AuPd2Ge (Fm-3m)

AuPd2Ge was derived from LiPd2Ge (Fm-3m) by replacing Li by Au.

The geometry is from PBEsol (GPAW, 550 eV cutoff) under symmetry constraints. Single-point runs followed with r2SCAN (VASP). Values from the machine-learned potential PET-OMat-S and PBE (Quantum ESPRESSO) follow a separate relaxation.

Computing times, on virtual CPUs of a shared server
Method | k-points | One run
PBEsol (GPAW) | 10×10×10 | 55 s on 2 CPUs
PBE (Quantum ESPRESSO) | 10×10×10 | not given
r2SCAN (VASP) | 10×10×10 | not given
PET-OMat-S | n/a | under 1 s on 1 CPU
One run is the wall time to compute the 4-atom cell from scratch, at fixed geometry with those k-points, plus any analysis of its bands, orbitals and charges, which differs between methods.

A machine-learned potential finds that this structure, once disturbed, distorts and gains at least 87 meV per atom. The density of states is a broadened average over interpolated bands, and can be 20% or more from the value at the Fermi level itself. The Fermi velocity is from interpolated bands, which at times puts it 10 to 20% too low.

The crystal is cubic (Fm-3m). Its primitive cell in extended XYZ format, in Å:
4
Lattice="0 3.1404 3.1404 3.1404 0 3.1404 3.1404 3.1404 0" pbc="T T T"
Au 3.14 3.14 3.14
Ge 0 0 0
Pd 1.57 1.57 1.57
Pd 4.711 4.711 4.711

Property | PBEsol | PET-OMat-S | r2SCAN | PBE
Formation energy (eV/atom) | −0.240 | −0.230 | n/a | −0.215
Volume per atom (Å³) | 15.48 | 16.26 | n/a | 16.23
Density of states at E_F (states/eV per atom) | 0.57 | n/a | 0.53 | 0.60
Mean Fermi velocity (10⁵ m/s) | 6.4 | n/a | 7.0 | 5.8

It has no band gap in PBEsol.

At 0 K, PET-OMat-S finds almost no stiffness against one strain.